Crystal record: MnRh6Cd4In (Amm2)

This crystal was modelled from MnRh6In5 (Cmmm) by replacing 80% of the In by Cd in an ordered pattern.

Method
We optimised the atoms and lattice with plane-wave r2SCAN in VASP, keeping the symmetry. For comparison we relaxed it with PBEsol (VASP) and the machine-learned potential PET-OMat-S.

Computing times, on virtual CPUs of a shared Intel Xeon server
Method | k-points | One run
r2SCAN (VASP) | 8×8×5 | 8.2 min on 16 CPUs
PBEsol (VASP) | 8×8×5 | 3.7 min on 12 CPUs
PET-OMat-S | n/a | under 1 s on 1 CPU
One run is the wall time to compute the 12-atom cell from scratch, at fixed geometry with those k-points, plus any analysis of its bands, orbitals and charges, which differs between methods.

r2SCAN tends to overstate a metal's moments. The formation energy's elemental references include antiferromagnetic fcc Mn. The density of states is a broadened average over interpolated bands, and can be 20% or more from the value at the Fermi level itself. The spins were started parallel, and another order may lie lower.

Structure
data_MnRh6Cd4In
_symmetry_space_group_name_H-M 'Amm2'
_symmetry_Int_Tables_number 38
_cell_length_a 6.365
_cell_length_b 4.488
_cell_length_c 13.495
_cell_angle_alpha 90
_cell_angle_beta 90
_cell_angle_gamma 90
loop_
_atom_site_label
_atom_site_fract_x
_atom_site_fract_y
_atom_site_fract_z
Mn1 0 0 0.0003
Rh1 0.2401 0 0.5016
Rh2 0.2504 0 0.1625
Rh3 0.2456 0 0.8356
Cd1 0.5 0 0.9974
Cd2 0 0 0.3323
Cd3 0 0 0.668
Cd4 0.5 0 0.3353
In1 0.5 0 0.6672

Properties
Property | r2SCAN | PBEsol | PET-OMat-S
Formation energy (eV/atom) | −0.218 | −0.106 | −0.119
Spin moment per atom (μB) | 0.39 | 0.31 | n/a
Volume per atom (Å³) | 16.06 | 15.61 | 16.35
Bulk modulus (GPa) | n/a | n/a | 137
Density of states within 0.4 eV of E_F (states/eV per atom) | 0.72 | 0.74 | n/a

It has no band gap in r2SCAN, and the states at the Fermi level are mainly Rh d.

Stability
At 0 K, PET-OMat-S finds no imaginary vibration in a supercell of 24 atoms. Its r2SCAN energy of mixing from MnRh6In5 and MnRh6Cd5 in the Cmmm structure is −13 meV/atom.